Relaxed structures: YIn2GaN4

One point defect at a time was put into YIn2GaN4: Ga vacancy; Ga-on-Y antisite. The perfect cell has 32 atoms. Its lattice was held, and the atoms relaxed.

A neutral Ga vacancy in YIn2GaN4 (Cm), 32-atom cell, spin-polarized, relaxed in r2SCAN:
31
Lattice="2.8806 -3.5391 -5.354 2.8806 3.5391 -5.354 9.9191 3.5391 5.3048" pbc="T T T"
N 7.958 0 -7.333
N 4.419 0 -7.057
N 11.051 1.771 -6.823
Y 3.499 -1.788 -6.231
Y 3.499 1.788 -6.231
N 12.744 3.539 -4.838
N 6.327 2.079 -4.518
N 2.935 -1.733 -4.115
N 9.311 0 -4.104
N 2.935 1.733 -4.115
N 9.421 3.539 -4.095
In 14.667 3.539 -3.815
In 8.275 1.798 -3.607
In 11.297 3.539 -3.103
In 4.754 -1.749 -3.026
In 4.754 1.749 -3.026
N 4.917 0 -1.773
N 11.351 1.756 -1.846
N 11.351 5.322 -1.846
N 1.778 0 -1.47
N 8.171 1.768 -1.469
Y 7.016 0 -0.885
Y 7.016 3.539 -0.882
Ga 9.857 1.775 -0.562
Ga 9.857 5.303 -0.562
Ga 3.446 0 -0.477
N 9.849 3.539 0.56
N 3.446 1.46 0.836
In 5.394 1.741 1.747
In 11.736 3.539 1.688
In 8.328 3.539 2.236

A neutral Ga vacancy in YIn2GaN4 (Cm), 32-atom cell, spin-polarized, relaxed in PBE:
31
Lattice="2.9028 -3.5679 -5.3935 2.9028 3.5679 -5.3935 10.0262 3.5679 5.3605" pbc="T T T"
N 8.046 0 -7.403
N 4.322 0 -7.137
N 11.132 1.789 -6.841
Y 3.489 -1.807 -6.3
Y 3.489 1.807 -6.3
N 12.882 3.568 -4.855
N 6.423 2.102 -4.539
N 2.979 -1.747 -4.157
N 2.979 1.747 -4.157
N 9.4 0 -4.138
N 9.541 3.568 -4.097
In 14.83 3.568 -3.804
In 8.371 1.815 -3.606
In 4.818 -1.764 -3.065
In 4.818 1.764 -3.065
In 11.446 3.568 -3.094
N 4.979 0 -1.789
N 11.439 1.754 -1.848
N 11.439 5.382 -1.848
N 1.79 0 -1.47
N 8.229 1.779 -1.448
Y 7.068 0 -0.87
Y 7.064 3.568 -0.889
Ga 3.482 0 -0.482
Ga 9.946 1.784 -0.546
Ga 9.946 5.352 -0.546
N 9.967 3.568 0.586
N 3.52 1.465 0.854
In 11.88 3.568 1.724
In 5.468 1.753 1.788
In 8.412 3.568 2.248

A neutral Ga-on-Y antisite in YIn2GaN4 (Cm), 32-atom cell, relaxed in r2SCAN:
32
Lattice="2.8806 -3.5391 -5.354 2.8806 3.5391 -5.354 9.9191 3.5391 5.3048" pbc="T T T"
N 7.988 0 -7.097
N 4.682 0 -6.819
N 10.884 1.592 -6.774
Y 3.463 -1.762 -6.235
Y 3.463 1.762 -6.235
Ga 6.397 0 -5.859
N 6.371 -1.768 -4.759
N 6.371 1.768 -4.759
N 12.698 3.539 -4.825
N 9.361 0 -4.291
N 2.995 -1.789 -4.081
N 2.995 1.789 -4.081
N 9.333 3.539 -4.115
In 14.642 3.539 -3.681
In 8.259 1.78 -3.609
In 4.89 -1.792 -3.061
In 4.89 1.792 -3.061
In 11.217 3.539 -3.119
N 11.269 1.758 -1.858
N 11.269 5.32 -1.858
N 4.937 0 -1.821
N 1.749 0 -1.441
N 8.004 1.948 -1.419
Y 6.989 0 -0.869
Ga 6.934 3.539 -0.89
Ga 3.463 0 -0.513
Ga 9.783 1.841 -0.545
Ga 9.783 5.237 -0.545
N 9.932 3.539 0.604
In 5.379 1.759 1.745
In 11.844 3.539 1.724
In 8.333 3.539 2.177

A neutral Ga-on-Y antisite in YIn2GaN4 (Cm), 32-atom cell, relaxed in PBE:
32
Lattice="2.9028 -3.5679 -5.3935 2.9028 3.5679 -5.3935 10.0262 3.5679 5.3605" pbc="T T T"
N 8.058 0 -7.148
N 4.704 0 -6.855
N 10.982 1.618 -6.809
Y 3.48 -1.777 -6.285
Y 3.48 1.777 -6.285
Ga 6.449 0 -5.897
N 6.436 -1.783 -4.785
N 6.436 1.783 -4.785
N 12.834 3.568 -4.839
N 9.454 0 -4.31
N 3.024 -1.801 -4.12
N 3.024 1.801 -4.12
N 9.429 3.568 -4.147
In 14.792 3.568 -3.684
In 8.341 1.796 -3.627
In 4.933 -1.805 -3.085
In 4.933 1.805 -3.085
In 11.329 3.568 -3.135
N 11.392 1.774 -1.857
N 11.392 5.361 -1.857
N 4.987 0 -1.829
N 1.749 0 -1.442
N 8.079 1.95 -1.416
Y 7.043 0 -0.877
Ga 7.004 3.568 -0.889
Ga 3.491 0 -0.515
Ga 9.883 1.853 -0.536
Ga 9.883 5.283 -0.536
N 10.037 3.568 0.625
In 5.438 1.771 1.766
In 11.965 3.568 1.755
In 8.42 3.568 2.206
